WMoN2 (P63/mmc)

The starting structure is that of MoN (P6_3/mmc), with half of the Mo replaced by W in one ordered arrangement.

Method
PBE: plane-wave DFT (VASP), gave the structure
PET-OMat-S: machine-learned potential, relaxed for itself

Computing times, on virtual CPUs of a shared server
Method | k-points | One run
PBE (VASP) | 15×15×3 | 97 s on 1 CPU
PET-OMat-S | n/a | under 1 s on 1 CPU
One run is the wall time to compute the 8-atom cell from scratch, at fixed geometry with those k-points, plus any analysis of its bands, orbitals and charges, which differs between methods.

The density of states is a broadened average over interpolated bands, and can be 20% or more from the value at the Fermi level itself.

Properties
Property | PBE | PET-OMat-S
Formation energy (eV/atom) | −0.277 | −0.346
Volume per atom (Å³) | 10.19 | 10.17
Bulk modulus (GPa) | n/a | 378
Density of states at E_F (states/eV per atom) | 0.36 | n/a

It has no band gap in PBE, and the states at the Fermi level are mainly Mo d and W d.

Stability
At 0 K, PET-OMat-S finds no imaginary vibration in a supercell of 32 atoms.

Structure
The crystal is hexagonal (P63/mmc). Its primitive cell in JSON:
{"lattice_angstrom": [[2.8567, 0.0, 0.0], [-1.4284, 2.474, 0.0], [0.0, 0.0, 11.5378]], "species": ["N", "N", "N", "N", "Mo", "Mo", "W", "W"], "fractional": [[0.3333, 0.6667, 0.3717], [0.6667, 0.3333, 0.6283], [0.6667, 0.3333, 0.8717], [0.3333, 0.6667, 0.1283], [0.0, 0.0, 0.25], [0.0, 0.0, 0.75], [0.0, 0.0, 0.5], [0.0, 0.0, 0.0]]}